Computed properties of Co4Pd3 (C2/m)

The starting structure is that of Co (Fm-3m), with 3/7 of the Co replaced by Pd in one ordered arrangement.

Method
Structure relaxed by PBEsol in a DFT program. Relaxed separately: the machine-learned potential SevenNet-l3i5.

Computing times, on virtual CPUs of a shared Intel Xeon (Granite Rapids) server
Method | k-points | One run
PBEsol | 13×13×6 | 86 s on 16 CPUs
SevenNet-l3i5 | n/a | under 1 s on 1 CPU
One run is the wall time to compute the 7-atom cell from scratch, at fixed geometry with those k-points, plus any analysis of its bands, orbitals and charges, which differs between methods.

The density of states is a broadened average over interpolated bands, and can be 20% or more from the value at the Fermi level itself. The spins were started parallel, and another order may lie lower. A review of the runs doubts the density of states, as the average over energy may be far from the value at the Fermi level itself, and can even change the other way.

Structure
{"space_group": "C2/m (No. 12)", "abc_angstrom": [11.007, 2.627, 6.366], "angles": [90, 109.2, 90], "sites": [["Co", "4i", 0.8638, 0, 0.067], ["Co", "4i", 0.561, 0, 0.1903], ["Pd", "4i", 0.2753, 0, 0.335], ["Pd", "2c", 0, 0, 0.5]]}

Properties
Method | Formation energy (eV/atom) | Bulk modulus (GPa) | Density of states within 0.4 eV of E_F (states/eV per atom)
PBEsol | 0.060 | n/a | 1.01
SevenNet-l3i5 | 0.014 | 164 | n/a

Stability
At 0 K, SevenNet-l3i5 finds a vibration that is very soft or unstable. In PBEsol it is unstable against its elements.